Relaxed structures: C

In pure C, one C atom in 48 was replaced by N or P. All runs used one cell of 48 atoms, in which the atoms and the lattice relaxed.

C (Fmmm), relaxed in r2SCAN+rVV10:
{"group": "Fmmm", "cell": {"a": 2.456, "b": 4.252, "c": 6.679}, "sites": [["C", "8h", 0, 0.1667, 0]]}

N substituting for C in C (Fmmm), 1 in 48, spin-polarized, relaxed in r2SCAN+rVV10 (doubtful: the cells may differ in a second way, such as a distortion that only some of them made, so their differences needn't come from the stated change):
{"group": "Fmm2", "cell": {"a": 13.216, "b": 14.713, "c": 8.494}, "sites": [["C", "4a", 0, 0, 0.2913], ["C", "4a", 0, 0, 0.4575], ["C", "4a", 0, 0, 0.9566], ["C", "8b", 0.25, 0.25, 0.2086], ["C", "8b", 0.25, 0.25, 0.3753], ["C", "8c", 0, 0.0827, 0.7086], ["C", "8c", 0, 0.0827, 0.5423], ["C", "8c", 0, 0.0832, 0.2073], ["C", "8c", 0, 0.0832, 0.0401], ["C", "8c", 0, 0.166, 0.7918], ["C", "8c", 0, 0.1664, 0.4586], ["C", "8c", 0, 0.1667, 0.2914], ["C", "8c", 0, 0.1669, 0.9582], ["C", "8c", 0, 0.2496, 0.7082], ["C", "8c", 0, 0.2499, 0.5414], ["C", "8d", 0.2498, 0, 0.9586], ["C", "8d", 0.2498, 0, 0.6253], ["C", "16e", 0.2497, 0.0834, 0.8753], ["C", "16e", 0.2497, 0.0834, 0.7086], ["C", "16e", 0.2499, 0.1667, 0.9586], ["C", "16e", 0.2499, 0.1667, 0.6253], ["N", "4a", 0, 0, 0.7916]]}

N substituting for C in C (Fmmm), 1 in 48, spin-polarized, relaxed in rVV10 (doubtful: the cells may differ in a second way, such as a distortion that only some of them made, so their differences needn't come from the stated change):
{"group": "Fmm2", "cell": {"a": 13.458, "b": 14.81, "c": 8.542}, "sites": [["C", "4a", 0, 0, 0.2537], ["C", "4a", 0, 0, 0.4197], ["C", "4a", 0, 0, 0.9189], ["C", "8b", 0.25, 0.25, 0.2463], ["C", "8b", 0.25, 0.25, 0.413], ["C", "8c", 0, 0.0827, 0.5048], ["C", "8c", 0, 0.0827, 0.6707], ["C", "8c", 0, 0.0832, 0.1695], ["C", "8c", 0, 0.0832, 0.0026], ["C", "8c", 0, 0.1661, 0.7542], ["C", "8c", 0, 0.1664, 0.4208], ["C", "8c", 0, 0.1666, 0.2538], ["C", "8c", 0, 0.1669, 0.9203], ["C", "8c", 0, 0.2497, 0.6705], ["C", "8c", 0, 0.2499, 0.5037], ["C", "8d", 0.2495, 0, 0.663], ["C", "8d", 0.2499, 0, 0.4964], ["C", "16e", 0.2496, 0.0833, 0.7464], ["C", "16e", 0.2498, 0.1667, 0.6629], ["C", "16e", 0.2499, 0.0833, 0.913], ["C", "16e", 0.25, 0.1667, 0.4963], ["N", "4a", 0, 0, 0.7544]]}

P substituting for C in C (Fmmm), 1 in 48, relaxed in r2SCAN+rVV10 (doubtful: the cells may differ in a second way, such as a distortion that only some of them made, so their differences needn't come from the stated change):
{"group": "Fmm2", "cell": {"a": 13.291, "b": 14.873, "c": 8.588}, "sites": [["C", "4a", 0, 0, 0.2097], ["C", "4a", 0, 0, 0.374], ["C", "4a", 0, 0, 0.8973], ["C", "8b", 0.25, 0.25, 0.2918], ["C", "8b", 0.25, 0.25, 0.4585], ["C", "8c", 0, 0.084, 0.1293], ["C", "8c", 0, 0.0855, 0.9658], ["C", "8c", 0, 0.0861, 0.451], ["C", "8c", 0, 0.0946, 0.6137], ["C", "8c", 0, 0.1667, 0.2081], ["C", "8c", 0, 0.1672, 0.8754], ["C", "8c", 0, 0.1685, 0.3717], ["C", "8c", 0, 0.1716, 0.7074], ["C", "8c", 0, 0.2475, 0.1237], ["C", "8c", 0, 0.2492, 0.9573], ["C", "8d", 0.2497, 0, 0.7085], ["C", "8d", 0.2499, 0, 0.5417], ["C", "16e", 0.2498, 0.0834, 0.7919], ["C", "16e", 0.2499, 0.1667, 0.7085], ["C", "16e", 0.25, 0.1667, 0.5419], ["C", "16e", 0.25, 0.0834, 0.9585], ["P", "4a", 0, 0, 0.7081]]}

P substituting for C in C (Fmmm), 1 in 48, relaxed in rVV10 (doubtful: the cells may differ in a second way, such as a distortion that only some of them made, so their differences needn't come from the stated change):
{"group": "Fmm2", "cell": {"a": 13.443, "b": 14.965, "c": 8.641}, "sites": [["C", "4a", 0, 0, 0.2098], ["C", "4a", 0, 0, 0.3741], ["C", "4a", 0, 0, 0.8977], ["C", "8b", 0.25, 0.25, 0.2917], ["C", "8b", 0.25, 0.25, 0.4585], ["C", "8c", 0, 0.084, 0.1294], ["C", "8c", 0, 0.0855, 0.966], ["C", "8c", 0, 0.0861, 0.4511], ["C", "8c", 0, 0.0946, 0.6137], ["C", "8c", 0, 0.1666, 0.2082], ["C", "8c", 0, 0.1671, 0.8755], ["C", "8c", 0, 0.1685, 0.3717], ["C", "8c", 0, 0.1716, 0.7076], ["C", "8c", 0, 0.2474, 0.1238], ["C", "8c", 0, 0.2492, 0.9573], ["C", "8d", 0.2497, 0, 0.7083], ["C", "8d", 0.2499, 0, 0.5416], ["C", "16e", 0.2499, 0.0834, 0.7918], ["C", "16e", 0.2499, 0.1667, 0.7084], ["C", "16e", 0.25, 0.1667, 0.5417], ["C", "16e", 0.25, 0.0834, 0.9584], ["P", "4a", 0, 0, 0.7083]]}
